Relaxed structures: Sc3In7

In Sc3In7, one Sc atom in 9 (next to 10 In and 2 Sc) was replaced by Zr, Nb or Hf. All runs used one cell of 30 atoms, in which the atoms and the lattice relaxed.

Sc3In7 (P-1), relaxed in r2SCAN:
{"group": "P-1", "cell": {"a": 4.414, "b": 6.306, "c": 8.554, "alpha": 80.65, "beta": 75.1, "gamma": 89.92}, "sites": [["In", "1c", 0, 0.5, 0], ["In", "2i", 0.2079, 0.1156, 0.5827], ["In", "2i", 0.3923, 0.7038, 0.2168], ["In", "2i", 0.4061, 0.1974, 0.1892], ["Sc", "1a", 0, 0, 0], ["Sc", "2i", 0.1872, 0.5995, 0.6235]]}

Sc3In7 (P-1), relaxed in PBEsol:
{"group": "P-1", "cell": {"a": 4.37, "b": 6.253, "c": 8.467, "alpha": 80.61, "beta": 75.09, "gamma": 89.93}, "sites": [["In", "1c", 0, 0.5, 0], ["In", "2i", 0.2074, 0.1154, 0.5837], ["In", "2i", 0.3926, 0.7029, 0.2162], ["In", "2i", 0.4057, 0.197, 0.19], ["Sc", "1a", 0, 0, 0], ["Sc", "2i", 0.1877, 0.5995, 0.6224]]}

Sc3In7 (P-1), relaxed in HSE06:
{"group": "P-1", "cell": {"a": 4.419, "b": 6.313, "c": 8.57, "alpha": 80.66, "beta": 75.14, "gamma": 89.9}, "sites": [["In", "1c", 0, 0.5, 0], ["In", "2i", 0.208, 0.116, 0.582], ["In", "2i", 0.3924, 0.7041, 0.2165], ["In", "2i", 0.4061, 0.1973, 0.1893], ["Sc", "1a", 0, 0, 0], ["Sc", "2i", 0.1873, 0.5991, 0.6228]]}

Zr substituting for Sc (next to 10 In and 2 Sc) in Sc3In7 (P-1), 1 in 9, relaxed in r2SCAN:
30
Lattice="1.0378 4.4012 -6.2287 -8.2593 -2.1973 0.0091 -1.0406 8.7925 6.2211" pbc="T T T"
Sc -7.184 2.219 -6.215
In -5.747 4.415 -4.39
Sc -2.51 4.364 -3.717
In 0.488 4.397 -3.118
In 0.513 8.794 -3.114
Zr -4.757 2.205 -2.51
Sc -4.734 6.6 -2.501
In -1.482 2.195 -1.833
In -1.494 6.587 -1.841
In -6.479 0.019 -1.229
In -6.493 4.386 -1.234
In -6.485 8.799 -1.238
In -3.321 0.012 -0.709
In -3.329 4.383 -0.711
In -3.324 8.796 -0.714
Sc -0.015 4.391 0.016
Sc -8.237 6.588 -0.005
In -4.919 2.195 0.713
In -4.925 6.598 0.719
In -4.927 11.004 0.695
In -1.78 2.186 1.247
In -1.769 6.609 1.24
In -1.75 10.99 1.22
In -6.769 4.399 1.844
In -6.784 8.788 1.828
Sc -3.527 4.404 2.502
Sc -3.55 8.816 2.497
In -0.523 8.799 3.106
Sc -5.774 6.602 3.735
In -2.525 6.608 4.39

Zr substituting for Sc (next to 10 In and 2 Sc) in Sc3In7 (P-1), 1 in 9, relaxed in PBEsol:
30
Lattice="1.032 4.3571 -6.1762 -8.177 -2.1758 0.0146 -1.0339 8.705 6.1693" pbc="T T T"
Sc -7.111 2.195 -6.156
In -5.693 4.37 -4.343
Sc -2.49 4.322 -3.685
In 0.488 4.353 -3.089
In 0.51 8.707 -3.087
Zr -4.698 2.183 -2.485
Sc -4.674 6.533 -2.476
In -1.461 2.172 -1.821
In -1.471 6.521 -1.829
In -6.41 0.015 -1.212
In -6.423 4.346 -1.215
In -6.413 8.711 -1.219
In -3.28 0.011 -0.7
In -3.287 4.34 -0.702
In -3.283 8.707 -0.705
Sc -0.011 4.347 0.015
Sc -8.157 6.523 0.002
In -4.879 2.174 0.708
In -4.884 6.532 0.716
In -4.886 10.893 0.693
In -1.767 2.165 1.234
In -1.758 6.542 1.227
In -1.74 10.88 1.21
In -6.709 4.355 1.839
In -6.723 8.7 1.823
Sc -3.502 4.36 2.483
Sc -3.523 8.726 2.478
In -0.519 8.711 3.082
Sc -5.709 6.537 3.707
In -2.495 6.541 4.349

Zr substituting for Sc (next to 10 In and 2 Sc) in Sc3In7 (P-1), 1 in 9, relaxed in HSE06:
30
Lattice="1.0378 4.4045 -6.2368 -8.2696 -2.1977 0.0083 -1.0423 8.7981 6.2283" pbc="T T T"
In -5.757 4.417 -4.395
Sc -2.523 4.364 -3.718
In 0.487 4.399 -3.122
In 0.511 8.798 -3.117
Zr -4.76 2.208 -2.517
Sc -4.736 6.608 -2.508
In -1.485 2.196 -1.834
In -1.497 6.59 -1.842
In -6.481 0.025 -1.232
In -6.499 4.385 -1.238
In -6.494 8.806 -1.24
In -3.331 0.014 -0.712
In -3.34 4.383 -0.714
In -3.333 8.803 -0.716
Sc -8.226 -2.18 0.012
Sc -0.02 4.392 0.019
Sc -8.243 6.592 -0.008
In -4.922 2.196 0.712
In -4.929 6.604 0.72
In -4.931 11.014 0.696
In -1.783 2.184 1.249
In -1.774 6.617 1.241
In -1.751 10.998 1.218
In -6.78 4.402 1.844
In -6.795 8.797 1.829
Sc -3.536 4.408 2.506
Sc -3.565 8.824 2.501
In -0.524 8.808 3.109
Sc -5.776 6.606 3.735
In -2.527 6.615 4.396

Nb substituting for Sc (next to 10 In and 2 Sc) in Sc3In7 (P-1), 1 in 9, relaxed in r2SCAN:
30
Lattice="1.0273 4.3826 -6.2111 -8.2185 -2.1907 0 -1.0269 8.7601 6.2077" pbc="T T T"
In -5.714 4.373 -4.364
Sc -2.52 4.306 -3.701
In 0.505 4.377 -3.111
In 0.507 8.749 -3.1
Nb -4.731 2.195 -2.524
Sc -4.711 6.576 -2.502
In -1.476 2.189 -1.82
In -1.497 6.549 -1.84
In -6.406 0.053 -1.236
In -6.433 4.327 -1.248
In -6.448 8.762 -1.233
In -3.303 0.036 -0.711
In -3.323 4.341 -0.724
In -3.305 8.763 -0.706
Sc -8.172 -2.158 -0.015
Sc -0.038 4.366 0.034
Sc -8.171 6.548 -0.019
In -4.895 2.178 0.675
In -4.903 6.575 0.716
In -4.91 10.964 0.694
In -1.77 6.601 1.244
In -1.721 10.951 1.219
In -1.773 2.16 1.261
In -6.737 4.375 1.829
In -6.743 8.779 1.837
Sc -3.508 4.386 2.489
Sc -3.567 8.832 2.504
In -0.517 8.775 3.094
Sc -5.743 6.568 3.722
In -2.516 6.596 4.38

Nb substituting for Sc (next to 10 In and 2 Sc) in Sc3In7 (P-1), 1 in 9, relaxed in PBEsol:
30
Lattice="1.0224 4.34 -6.1589 -8.1391 -2.17 0.0062 -1.0211 8.6755 6.156" pbc="T T T"
In -5.66 4.332 -4.319
Sc -2.497 4.269 -3.669
In 0.505 4.335 -3.082
In 0.505 8.666 -3.074
Nb -4.677 2.173 -2.499
Sc -4.652 6.511 -2.479
In -1.457 2.167 -1.81
In -1.473 6.486 -1.826
In -6.345 0.046 -1.219
In -6.37 4.292 -1.228
In -6.379 8.676 -1.216
In -3.265 0.035 -0.703
In -3.282 4.299 -0.715
In -3.266 8.678 -0.697
Sc -8.096 -2.14 -0.007
Sc -0.032 4.323 0.033
Sc -8.096 6.487 -0.01
In -4.856 2.158 0.671
In -4.861 6.509 0.712
In -4.868 10.858 0.694
In -1.761 2.142 1.248
In -1.757 6.533 1.232
In -1.712 10.846 1.208
In -6.678 4.333 1.824
In -6.683 8.692 1.831
Sc -3.485 4.343 2.472
Sc -3.538 8.741 2.485
In -0.513 8.689 3.071
Sc -5.68 6.506 3.697
In -2.487 6.53 4.339

Nb substituting for Sc (next to 10 In and 2 Sc) in Sc3In7 (P-1), 1 in 9, relaxed in HSE06:
30
Lattice="1.0238 4.3835 -6.2198 -8.2251 -2.19 -0.0049 -1.0255 8.7628 6.2166" pbc="T T T"
In -5.724 4.374 -4.371
Sc -2.539 4.297 -3.702
In 0.5 4.376 -3.117
In 0.502 8.748 -3.103
Nb -4.726 2.197 -2.536
Sc -4.714 6.581 -2.509
In -1.477 2.19 -1.82
In -1.503 6.548 -1.843
In -6.435 4.319 -1.255
In -6.402 0.062 -1.243
In -6.453 8.766 -1.238
In -3.308 0.04 -0.714
In -3.333 4.339 -0.727
In -3.312 8.767 -0.71
Sc -8.171 -2.155 -0.023
Sc -0.046 4.366 0.039
Sc -8.172 6.549 -0.026
In -4.895 2.178 0.672
In -4.905 6.578 0.716
In -4.912 10.97 0.688
In -1.776 6.609 1.246
In -1.721 10.955 1.218
In -1.776 2.154 1.265
In -6.744 4.376 1.828
In -6.75 8.787 1.837
Sc -3.514 4.387 2.492
Sc -3.585 8.846 2.509
In -0.517 8.781 3.097
Sc -5.741 6.569 3.721
In -2.517 6.602 4.387

Hf substituting for Sc (next to 10 In and 2 Sc) in Sc3In7 (P-1), 1 in 9, relaxed in r2SCAN:
30
Lattice="1.0369 4.3977 -6.2253 -8.251 -2.1951 0.0095 -1.0408 8.7878 6.2193" pbc="T T T"
In -5.739 4.406 -4.381
Sc -2.508 4.355 -3.712
In 0.504 4.395 -3.12
In 0.511 8.787 -3.111
Hf -4.738 2.205 -2.51
Sc -4.73 6.6 -2.5
In -1.477 2.194 -1.831
In -1.494 6.582 -1.839
In -6.468 0.026 -1.229
In -6.484 4.378 -1.234
In -6.481 8.794 -1.232
In -3.321 0.017 -0.711
In -3.33 4.377 -0.714
In -3.322 8.789 -0.712
Sc -8.221 -2.176 0.005
Sc -0.022 4.386 0.016
Sc -8.229 6.583 -0.003
In -4.917 2.192 0.706
In -4.922 6.596 0.72
In -4.925 10.999 0.705
In -1.78 2.182 1.249
In -1.772 6.608 1.241
In -1.747 10.983 1.222
In -6.766 4.395 1.842
In -6.776 8.791 1.836
Sc -3.526 4.4 2.5
Sc -3.553 8.819 2.503
In -0.523 8.794 3.104
Sc -5.77 6.594 3.734
In -2.526 6.604 4.387

Hf substituting for Sc (next to 10 In and 2 Sc) in Sc3In7 (P-1), 1 in 9, relaxed in PBEsol:
30
Lattice="1.0312 4.3541 -6.1743 -8.1706 -2.174 0.0149 -1.0343 8.7012 6.1688" pbc="T T T"
In -5.686 4.363 -4.337
Sc -2.488 4.313 -3.68
In 0.501 4.351 -3.093
In 0.509 8.702 -3.085
Hf -4.679 2.183 -2.486
Sc -4.672 6.533 -2.476
In -1.454 2.173 -1.82
In -1.471 6.517 -1.828
In -6.402 0.021 -1.212
In -6.416 4.338 -1.216
In -6.411 8.707 -1.215
In -3.279 0.015 -0.701
In -3.288 4.336 -0.703
In -3.282 8.702 -0.704
Sc -8.145 -2.157 0.012
Sc -0.019 4.344 0.015
Sc -8.151 6.52 0.004
In -4.878 2.172 0.704
In -4.882 6.53 0.716
In -4.884 10.889 0.7
In -1.769 2.162 1.236
In -1.761 6.541 1.228
In -1.738 10.875 1.211
In -6.707 4.352 1.837
In -6.716 8.703 1.83
Sc -3.502 4.356 2.482
Sc -3.526 8.731 2.485
In -0.519 8.706 3.08
Sc -5.706 6.531 3.707
In -2.497 6.537 4.347

Hf substituting for Sc (next to 10 In and 2 Sc) in Sc3In7 (P-1), 1 in 9, relaxed in HSE06:
30
Lattice="1.0373 4.4018 -6.236 -8.2641 -2.1958 0.0088 -1.0434 8.7958 6.2294" pbc="T T T"
In -5.752 4.412 -4.39
Sc -2.521 4.358 -3.715
In 0.501 4.398 -3.125
In 0.51 8.795 -3.116
Hf -4.742 2.209 -2.518
Sc -4.734 6.609 -2.507
In -1.478 2.196 -1.834
In -1.497 6.588 -1.841
In -6.476 0.029 -1.231
In -6.495 4.382 -1.237
In -6.492 8.804 -1.235
In -3.329 0.017 -0.712
In -3.34 4.381 -0.715
In -3.333 8.799 -0.714
Sc -8.229 -2.176 0.004
Sc -0.027 4.389 0.018
Sc -8.24 6.59 -0.005
In -4.921 2.195 0.709
In -4.927 6.603 0.721
In -4.931 11.011 0.704
In -1.777 6.616 1.243
In -1.752 10.993 1.222
In -1.785 2.182 1.251
In -6.778 4.4 1.843
In -6.79 8.8 1.836
Sc -3.537 4.405 2.506
Sc -3.567 8.827 2.508
In -0.524 8.804 3.109
Sc -5.774 6.601 3.736
In -2.53 6.612 4.396
